Ru7In3 (C2/m)

This crystal was derived from Co7Ga3 (C2/m) by replacing Co by Ru, then replacing Ga by In.

The DFT code relaxed the cell in r2SCAN, with the DFT code's soft PAW datasets, plane waves to 500 eV, Gaussian smearing of 0.1 eV. A copy was also relaxed with the hybrid HSE06 and PBEsol.

Computing times, on virtual CPUs of a shared AMD EPYC server
Method | k-points | One run
r2SCAN | 7×7×6 | 1.9 min on 1 CPU
PBEsol | 7×7×6 | 72 s on 1 CPU
r2SCAN+SOC | 7×7×6 | 2.9 min on 4 CPUs
HSE06 | 7×7×6 | 2.2 min on 8 CPUs
HSE12s | 7×7×6 | 2.2 min on 8 CPUs
One run is the wall time to compute the 10-atom cell from scratch, at fixed geometry with those k-points, plus any analysis of its bands, orbitals and charges, which differs between methods.

A machine-learned potential finds that this structure, once disturbed, distorts and gains at least 10 meV per atom. HSE06 tends to make a metal's bands too wide and its moments too large, so a GGA is often nearer to measurement. The density of states is a broadened average over interpolated bands, and can be 20% or more from the value at the Fermi level itself.

{"space_group": "C2/m (No. 12)", "abc_angstrom": [12.904, 4.504, 5.464], "angles": [90, 103.49, 90], "sites": [["Ru", "2a", 0, 0, 0], ["Ru", "4i", 0.8025, 0, 0.1866], ["Ru", "4i", 0.5961, 0, 0.4021], ["Ru", "4i", 0.412, 0, 0.079], ["In", "2c", 0, 0, 0.5], ["In", "4i", 0.2039, 0, 0.2995]]}

Property | Method and value
Formation energy (eV/atom) | r2SCAN gives 0.265, HSE06 gives 0.243, PBEsol gives 0.314
Volume per atom (Å³) | r2SCAN gives 15.44, HSE06 gives 15.24, PBEsol gives 15.21
Bulk modulus (GPa) | PBEsol gives 221
Density of states at E_F (states/eV per atom) | r2SCAN gives 0.92, HSE06 gives 0.50, PBEsol gives 1.01
Shear modulus (GPa) | PBEsol gives 55

It has no band gap in r2SCAN, and the states at the Fermi level are mainly Ru d. It has none in HSE06 or HSE12s either. The machine-learned potential PET-OMAD-S disagrees on the shear modulus, giving 38 GPa.

At 0 K, PBEsol finds it unstable, with imaginary vibration at the zone centre (down to 64i cm⁻¹). In r2SCAN it is unstable against its elements.